Trigonal CsRhTe2 from first principles

CsRhTe2 was built from KRhTe2 (R-3m) by replacing K by Cs.

r2SCAN: meta-GGA DFT (VASP), gave the structure
G0W0@HSE06: many-body GW (VASP), at the r2SCAN geometry

Computing times, on virtual CPUs of a shared Intel Xeon server
Method | k-points | One run
r2SCAN (VASP) | 8×8×8 | not given
LAK (VASP) | 8×8×8 | not given
TM (VASP) | 8×8×8 | not given
M06-HF (VASP) | 4×4×4 | not given
HSE06 (VASP) | 4×4×4 | not given
G0W0@HSE06 (VASP) | 3×3×3 | not given
PBEsol+DMFT (w2dynamics) | 10×10×10 | 8.5 min on 8 CPUs
One run is the wall time to compute the 4-atom cell from scratch, at fixed geometry with those k-points, plus any analysis of its bands, orbitals and charges, which differs between methods. DMFT's k-points and times are for primitive cells, which can have fewer atoms, and one run covers its bands and all the iterations of its loop.

The G0W0@HSE06 k-mesh misses a band edge, which was reached by a step of 0.46 eV along the r2SCAN bands. Spin-orbit coupling is left out of the properties listed below, though the crystal holds Te. For the thermal conductivity, force constants were fitted to randomly displaced supercells, with k-meshes of their own, for the phonons' Boltzmann equation with three-phonon, four-phonon and isotope scattering. The crystal is perfect, ordered and at its 0 K volume, and conduction and scattering by electrons are left out. With r2SCAN or PBEsol, half of about 90 measured crystals came within a fifth and nine in ten within a factor of 2, not counting the softest and most anharmonic, for which no value is given. Where no program gave Born charges under r2SCAN, PBEsol's were used, which in eleven tests changed a value by up to 4%. A learned potential lacks long-range dipole forces, and is typically 10 to 25% from DFT.

Property | r2SCAN | G0W0@HSE06
Band gap (eV) | 0.84 | 1.70
Formation energy (eV/atom) | −0.716 | n/a
Volume per atom (Å³) | 31.11 | n/a
Mean lattice thermal conductivity at 300 K (W/(m K)) | 2.14 | n/a

In r2SCAN the gap is nearly direct; the valence edge is mainly Te p; the conduction edge is mainly Rh d. M06-HF typically makes a semiconductor's gap 4.5 eV too wide. The hybrid M06-HF in the program VASP disagrees on the band gap, giving 5.36 eV. Dynamical mean-field theory (PBEsol+DMFT in w2dynamics; U = 4.5 eV and J = 0.67 eV on Rh d; a static U of 2 eV on Te p) describes the paramagnet at 600 K. Such results depend on U and J, and a gap is typically 0.6 eV off. The paramagnet is an insulator, whose states are 20% Rh d just below the gap and 36% just above. It has a gap of about 0.9 eV and no large unscreened d moment.

At 0 K, r2SCAN finds no imaginary vibration at the zone centre.

The crystal is trigonal (R-3m). Its primitive cell in JSON:
{"lattice_angstrom": [[-4.1612, 0.0, 0.0], [2.0806, -3.6037, 0.0], [2.0806, 1.2012, 8.2987]], "species": ["Cs", "Rh", "Te", "Te"], "fractional": [[0.0, 0.0, 0.0], [0.0, 0.5, 0.5], [0.4351, 0.2175, 0.6526], [0.5649, 0.7825, 0.3474]]}